Relaxed structures: Li2ScRhO4

In Li2ScRhO4, every Sc atom was replaced by Y or La. Each began in the structure of Li2ScRhO4, and the atoms and the lattice relaxed within its symmetry.

Li2ScRhO4 (P2/m), relaxed in r2SCAN (VASP):
{"group": "P2/m", "cell": {"a": 5.065, "b": 3.08, "c": 5.201, "beta": 108.9}, "sites": [["Li", "1a", 0, 0, 0], ["Li", "1e", 0.5, 0.5, 0], ["O", "2m", 0.2402, 0, 0.741], ["O", "2n", 0.2704, 0.5, 0.2635], ["Rh", "1g", 0.5, 0, 0.5], ["Sc", "1f", 0, 0.5, 0.5]]}

Li2ScRhO4 (P2/m), relaxed in optB88-vdW (SIESTA):
{"group": "P2/m", "cell": {"a": 5.09, "b": 3.104, "c": 5.262, "beta": 108.9}, "sites": [["Li", "1a", 0, 0, 0], ["Li", "1e", 0.5, 0.5, 0], ["O", "2m", 0.238, 0, 0.7399], ["O", "2n", 0.269, 0.5, 0.2636], ["Rh", "1g", 0.5, 0, 0.5], ["Sc", "1f", 0, 0.5, 0.5]]}

Li2YRhO4 (P2/m), unstable to distortion according to a learned potential, relaxed in r2SCAN (VASP):
{"group": "P2/m", "cell": {"a": 5.168, "b": 3.231, "c": 5.296, "beta": 107.79}, "sites": [["Li", "1a", 0, 0, 0], ["Li", "1e", 0.5, 0.5, 0], ["O", "2m", 0.2485, 0, 0.7514], ["O", "2n", 0.296, 0.5, 0.2669], ["Rh", "1g", 0.5, 0, 0.5], ["Y", "1f", 0, 0.5, 0.5]]}

Li2YRhO4 (P2/m), unstable to distortion according to a learned potential, relaxed in optB88-vdW (SIESTA):
{"group": "P2/m", "cell": {"a": 5.197, "b": 3.257, "c": 5.368, "beta": 108.04}, "sites": [["Li", "1a", 0, 0, 0], ["Li", "1e", 0.5, 0.5, 0], ["O", "2m", 0.2482, 0, 0.7509], ["O", "2n", 0.2942, 0.5, 0.2661], ["Rh", "1g", 0.5, 0, 0.5], ["Y", "1f", 0, 0.5, 0.5]]}

Li2LaRhO4 (P2/m), unstable to distortion according to a learned potential, relaxed in r2SCAN (VASP):
{"group": "P2/m", "cell": {"a": 5.3, "b": 3.372, "c": 5.386, "beta": 105.13}, "sites": [["La", "1f", 0, 0.5, 0.5], ["Li", "1a", 0, 0, 0], ["Li", "1e", 0.5, 0.5, 0], ["O", "2m", 0.2538, 0, 0.7624], ["O", "2n", 0.3264, 0.5, 0.2759], ["Rh", "1g", 0.5, 0, 0.5]]}

Li2LaRhO4 (P2/m), unstable to distortion according to a learned potential, relaxed in optB88-vdW (SIESTA):
{"group": "P2/m", "cell": {"a": 5.335, "b": 3.406, "c": 5.46, "beta": 106.32}, "sites": [["La", "1f", 0, 0.5, 0.5], ["Li", "1a", 0, 0, 0], ["Li", "1e", 0.5, 0.5, 0], ["O", "2m", 0.2572, 0, 0.762], ["O", "2n", 0.322, 0.5, 0.2724], ["Rh", "1g", 0.5, 0, 0.5]]}

Li2YRhO4 (P2/m), held on the lattice of Li2ScRhO4, relaxed in PBEsol (VASP):
{"group": "P2/m", "cell": {"a": 4.995, "b": 3.072, "c": 5.209, "beta": 108.78}, "sites": [["Li", "1a", 0, 0, 0], ["Li", "1e", 0.5, 0.5, 0], ["O", "2m", 0.2613, 0, 0.7631], ["O", "2n", 0.2875, 0.5, 0.2551], ["Rh", "1g", 0.5, 0, 0.5], ["Y", "1f", 0, 0.5, 0.5]]}

Li2YRhO4 (P2/m), held on the lattice of Li2ScRhO4, relaxed in r2SCAN (VASP):
{"group": "P2/m", "cell": {"a": 5.065, "b": 3.08, "c": 5.201, "beta": 108.88}, "sites": [["Li", "1a", 0, 0, 0], ["Li", "1e", 0.5, 0.5, 0], ["O", "2m", 0.2609, 0, 0.7623], ["O", "2n", 0.2836, 0.5, 0.2535], ["Rh", "1g", 0.5, 0, 0.5], ["Y", "1f", 0, 0.5, 0.5]]}

Li2YRhO4 (P2/m), held on the lattice of Li2ScRhO4, relaxed in optB88-vdW (SIESTA):
{"group": "P2/m", "cell": {"a": 5.09, "b": 3.104, "c": 5.263, "beta": 108.89}, "sites": [["Li", "1a", 0, 0, 0], ["Li", "1e", 0.5, 0.5, 0], ["O", "2m", 0.2597, 0, 0.7622], ["O", "2n", 0.2831, 0.5, 0.2529], ["Rh", "1g", 0.5, 0, 0.5], ["Y", "1f", 0, 0.5, 0.5]]}
